Relaxed structures: HfSSe

A uniaxial stress strained HfSSe along [1-100]. Positive strain is tensile. Indices refer to the conventional cell of the ordered crystal (R3m). On the cubic axes of the simpler crystal in which S and Se aren't told apart, [1-100] is of the type <211>. The atoms and the rest of the lattice relaxed, so that the only stress is the imposed one.

HfSSe (R3m), -1% uniaxial strain along [1-100], relaxed in PBE (GPAW):
{"group": "Cm", "cell": {"a": 12.855, "b": 7.519, "c": 7.48, "beta": 125.16}, "sites": [["Hf", "2a", 0.3738, 0, 0.1213], ["Hf", "2a", 0.3779, 0, 0.6341], ["Hf", "4b", 0.1281, 0.2497, 0.6343], ["S", "2a", 0.1203, 0.5, 0.8575], ["S", "2a", 0.1312, 0, 0.8707], ["S", "4b", 0.3712, 0.2362, 0.8736], ["Se", "2a", 0.1223, 0, 0.3701], ["Se", "2a", 0.1301, 0.5, 0.379], ["Se", "4b", 0.3729, 0.2533, 0.3757]]}

HfSSe (R3m), +1% uniaxial strain along [1-100], relaxed in PBE (GPAW):
{"group": "Cm", "cell": {"a": 12.966, "b": 7.477, "c": 7.489, "beta": 124.58}, "sites": [["Hf", "2a", 0.122, 0.5, 0.8784], ["Hf", "2a", 0.1263, 0.5, 0.3738], ["Hf", "4b", 0.3719, 0.2501, 0.3779], ["S", "2a", 0.3654, 0.5, 0.6048], ["S", "2a", 0.3822, 0, 0.6208], ["S", "4b", 0.1316, 0.2626, 0.1346], ["Se", "2a", 0.3733, 0, 0.1219], ["Se", "2a", 0.3754, 0.5, 0.1215], ["Se", "4b", 0.1242, 0.2453, 0.6269]]}

HfSSe (R3m), +2% uniaxial strain along [1-100], relaxed in PBE (GPAW):
{"group": "Cm", "cell": {"a": 12.976, "b": 7.459, "c": 7.494, "beta": 124.02}, "sites": [["Hf", "2a", 0.1219, 0.5, 0.8784], ["Hf", "2a", 0.1263, 0.5, 0.3739], ["Hf", "4b", 0.3718, 0.2501, 0.3778], ["S", "2a", 0.3637, 0.5, 0.6031], ["S", "2a", 0.3833, 0, 0.6224], ["S", "4b", 0.133, 0.2621, 0.1361], ["Se", "2a", 0.3744, 0.5, 0.1198], ["Se", "2a", 0.375, 0, 0.1234], ["Se", "4b", 0.1229, 0.2447, 0.6256]]}

HfSSe (R3m), +2% uniaxial strain along [1-100], other dimensions held, relaxed in PBE (GPAW):
{"group": "Cm", "cell": {"a": 12.985, "b": 7.497, "c": 7.534, "beta": 124.25}, "sites": [["Hf", "2a", 0.122, 0.5, 0.8785], ["Hf", "2a", 0.1263, 0.5, 0.3736], ["Hf", "4b", 0.3719, 0.2501, 0.3779], ["S", "2a", 0.3641, 0.5, 0.6019], ["S", "2a", 0.3829, 0, 0.6202], ["S", "4b", 0.1325, 0.2638, 0.1356], ["Se", "2a", 0.3743, 0, 0.1247], ["Se", "2a", 0.3748, 0.5, 0.1221], ["Se", "4b", 0.1234, 0.2465, 0.626]]}
